Relaxed structures: BaIn2

In BaIn2, every In atom was replaced by Ga, Cd or Sn. Each began in the structure of BaIn2, and the atoms and the lattice relaxed within its symmetry.

BaIn2 (Fd-3m), relaxed in PBEsol (our DFT code):
{"group": "Fd-3m", "origin": 2, "cell": {"a": 8.938}, "sites": [["Ba", "8a", 0.125, 0.125, 0.125], ["In", "16d", 0, 0, 0.5]]}

BaIn2 (Fd-3m), relaxed in PBEsol+D3(BJ) (Quantum ESPRESSO):
{"group": "Fd-3m", "origin": 2, "cell": {"a": 8.729}, "sites": [["Ba", "8a", 0.125, 0.125, 0.125], ["In", "16d", 0, 0, 0.5]]}

BaIn2 (Fd-3m), relaxed in MS-PBEl (VASP):
{"group": "Fd-3m", "origin": 2, "cell": {"a": 9.09}, "sites": [["Ba", "8a", 0.125, 0.125, 0.125], ["In", "16d", 0, 0, 0.5]]}

BaIn2 (Fd-3m), relaxed in LAK (VASP):
{"group": "Fd-3m", "origin": 2, "cell": {"a": 9.287}, "sites": [["Ba", "8a", 0.125, 0.125, 0.125], ["In", "16d", 0, 0, 0.5]]}

BaGa2 (Fd-3m), relaxed in PBEsol (our DFT code):
{"group": "Fd-3m", "origin": 2, "cell": {"a": 8.29}, "sites": [["Ba", "8a", 0.125, 0.125, 0.125], ["Ga", "16d", 0, 0, 0.5]]}

BaGa2 (Fd-3m), relaxed in PBEsol+D3(BJ) (Quantum ESPRESSO):
{"group": "Fd-3m", "origin": 2, "cell": {"a": 8.149}, "sites": [["Ba", "8a", 0.125, 0.125, 0.125], ["Ga", "16d", 0, 0, 0.5]]}

BaGa2 (Fd-3m), relaxed in MS-PBEl (VASP):
{"group": "Fd-3m", "origin": 2, "cell": {"a": 8.403}, "sites": [["Ba", "8a", 0.125, 0.125, 0.125], ["Ga", "16d", 0, 0, 0.5]]}

BaGa2 (Fd-3m), relaxed in LAK (VASP):
{"group": "Fd-3m", "origin": 2, "cell": {"a": 8.611}, "sites": [["Ba", "8a", 0.125, 0.125, 0.125], ["Ga", "16d", 0, 0, 0.5]]}

BaCd2 (Fd-3m), relaxed in PBEsol (our DFT code):
{"group": "Fd-3m", "origin": 2, "cell": {"a": 8.847}, "sites": [["Ba", "8a", 0.125, 0.125, 0.125], ["Cd", "16d", 0, 0, 0.5]]}

BaCd2 (Fd-3m), relaxed in PBEsol+D3(BJ) (Quantum ESPRESSO):
{"group": "Fd-3m", "origin": 2, "cell": {"a": 8.673}, "sites": [["Ba", "8a", 0.125, 0.125, 0.125], ["Cd", "16d", 0, 0, 0.5]]}

BaCd2 (Fd-3m), relaxed in MS-PBEl (VASP):
{"group": "Fd-3m", "origin": 2, "cell": {"a": 9.046}, "sites": [["Ba", "8a", 0.125, 0.125, 0.125], ["Cd", "16d", 0, 0, 0.5]]}

BaCd2 (Fd-3m), relaxed in LAK (VASP):
{"group": "Fd-3m", "origin": 2, "cell": {"a": 9.326}, "sites": [["Ba", "8a", 0.125, 0.125, 0.125], ["Cd", "16d", 0, 0, 0.5]]}

BaSn2 (Fd-3m), unstable to distortion according to a learned potential, relaxed in r2SCAN (our DFT code):
{"group": "Fd-3m", "origin": 2, "cell": {"a": 9.17}, "sites": [["Ba", "8a", 0.125, 0.125, 0.125], ["Sn", "16d", 0, 0, 0.5]]}

BaSn2 (Fd-3m), unstable to distortion according to a learned potential, relaxed in PBEsol (our DFT code):
{"group": "Fd-3m", "origin": 2, "cell": {"a": 9.035}, "sites": [["Ba", "8a", 0.125, 0.125, 0.125], ["Sn", "16d", 0, 0, 0.5]]}

BaSn2 (Fd-3m), unstable to distortion according to a learned potential, relaxed in PBEsol+D3(BJ) (Quantum ESPRESSO):
{"group": "Fd-3m", "origin": 2, "cell": {"a": 8.876}, "sites": [["Ba", "8a", 0.125, 0.125, 0.125], ["Sn", "16d", 0, 0, 0.5]]}

BaSn2 (Fd-3m), unstable to distortion according to a learned potential, relaxed in MS-PBEl (VASP):
{"group": "Fd-3m", "origin": 2, "cell": {"a": 9.147}, "sites": [["Ba", "8a", 0.125, 0.125, 0.125], ["Sn", "16d", 0, 0, 0.5]]}

BaSn2 (Fd-3m), unstable to distortion according to a learned potential, relaxed in LAK (VASP):
{"group": "Fd-3m", "origin": 2, "cell": {"a": 9.354}, "sites": [["Ba", "8a", 0.125, 0.125, 0.125], ["Sn", "16d", 0, 0, 0.5]]}

BaCd2 (Fd-3m), held on the lattice of BaIn2, relaxed in r2SCAN (our DFT code):
{"group": "Fd-3m", "origin": 2, "cell": {"a": 9.078}, "sites": [["Ba", "8a", 0.125, 0.125, 0.125], ["Cd", "16d", 0, 0, 0.5]]}

BaCd2 (Fd-3m), held on the lattice of BaIn2, relaxed in PBEsol (our DFT code):
{"group": "Fd-3m", "origin": 2, "cell": {"a": 8.938}, "sites": [["Ba", "8a", 0.125, 0.125, 0.125], ["Cd", "16d", 0, 0, 0.5]]}

BaCd2 (Fd-3m), held on the lattice of BaIn2, relaxed in PBEsol+D3(BJ) (Quantum ESPRESSO):
{"group": "Fd-3m", "origin": 2, "cell": {"a": 8.73}, "sites": [["Ba", "8a", 0.125, 0.125, 0.125], ["Cd", "16d", 0, 0, 0.5]]}

BaCd2 (Fd-3m), held on the lattice of BaIn2, relaxed in MS-PBEl (VASP):
{"group": "Fd-3m", "origin": 2, "cell": {"a": 9.09}, "sites": [["Ba", "8a", 0.125, 0.125, 0.125], ["Cd", "16d", 0, 0, 0.5]]}

BaCd2 (Fd-3m), held on the lattice of BaIn2, relaxed in LAK (VASP):
{"group": "Fd-3m", "origin": 2, "cell": {"a": 9.287}, "sites": [["Ba", "8a", 0.125, 0.125, 0.125], ["Cd", "16d", 0, 0, 0.5]]}
